Crystal record: AuCu3V4O12 (R-3)

The starting structure is that of AgCu3V4O12 (Im-3), with Ag replaced by Au.

VASP relaxed the atoms and the lattice in PBE+U, with PBE PAW potentials (O, V_pv, Cu, Au), a 520 eV cutoff, Gaussian smearing of 0.05 eV, U = 3.25 eV on V d and 4×4×4 k-points along the computed cell's own vectors. r2SCAN was run once at that geometry, with no U, from the same starting spins. The spins are collinear and spin–orbit coupling is left out, so no moment has an orbital part. An atom's moment is the part within a sphere round it, so the atoms' moments needn't add up to the cell's. In a test, such moments on V to Ni lay typically 0.2 to 0.4 μB from measured ordered moments. In a test, a search of spin orders like the one below ended with antiparallel spins for three in four known antiferromagnets, and with parallel ones for seven in eight ferromagnets.

Computing times, on virtual CPUs of a shared server
Method | k-points | Work | Runs | Total CPU time
PBE+U (VASP) | 4×4×4 | 1 cell of 20 atoms, relaxed | 9 | 4.6 h
r2SCAN (VASP) | 4×4×4 | 1 cell of 20 atoms, fixed geometry | 1 | 78 min
A total includes any relaxation, mostly from another method's geometry, and further runs for band edges, spin states, other properties or references, whose cells and meshes can differ.

The relaxed crystal lies within 0.1 Å of the higher symmetry Im-3. In a test of crystals so near a higher symmetry, about one in twenty had stopped over 1 meV per atom short of its minimum. In a metal, r2SCAN tends to overstate moments. The PBE+U formation energy is against the pure elements, each relaxed by the same method but with no U on V. It includes the fitted corrections of Wang et al. (2021) that the Materials Project uses: −0.687 eV for each O and −1.700 eV for each V. In a test on known compounds, such values lay typically 0.05 eV per atom from measured enthalpies, and over 0.18 in one case of ten. It doesn't show whether the crystal is stable against other compounds.

Property | Method and value
Net spin moment of the 20-atom cell | PBE+U gives 0.52 μB, r2SCAN gives 2.21 μB
Formation energy | PBE+U gives −1.677 eV/atom
Volume | PBE+U gives 10.12 Å³ per atom

In PBE+U the state given has antiparallel spins that don't cancel, and no gap or one of under 0.1 eV. Its spins started with sizes of 3 μB on V. The crystal was first relaxed from a start with parallel spins, and two other patterns of signs were then tried at that geometry. The lower lay 72 meV per atom of V below the first state, so it was relaxed in its turn and is the one given. The first had parallel spins, with a net moment of 2.75 μB for this cell. An order that wasn't tried may lie lower. The relaxation kept the symmetry of the atoms and their starting spins. Any distortions of under 0.02 Å were then averaged out. The crystal started in the space group Im-3 and ended in R-3. That change may belong to this one state at 0 K, and need not be seen in a sample. r2SCAN reached another spin state than PBE+U did.

The crystal is trigonal, R-3 (No. 148, hexagonal axes), with a = 10.461 Å, c = 6.409 Å. These and the sites are of the conventional cell, and the computed one has 20 atoms.

Element | Site | Position | Spin moment in PBE+U (μB) | Spin moment in r2SCAN (μB)
O | 18f | 0.2254, 0.2682, 0.0884 | −0.07 | −0.05
O | 18f | 0.1642, 0.0184, 0.3285 | −0.02 | 0.00
V | 9d | 0, 1/2, 1/2 | 0.96 | 0.85
V | 3b | 0, 0, 1/2 | −1.07 | −0.71
Cu | 9e | 0, 1/2, 0 | −0.24 | 0.19
Au | 3a | 0, 0, 0 | 0.00 | −0.02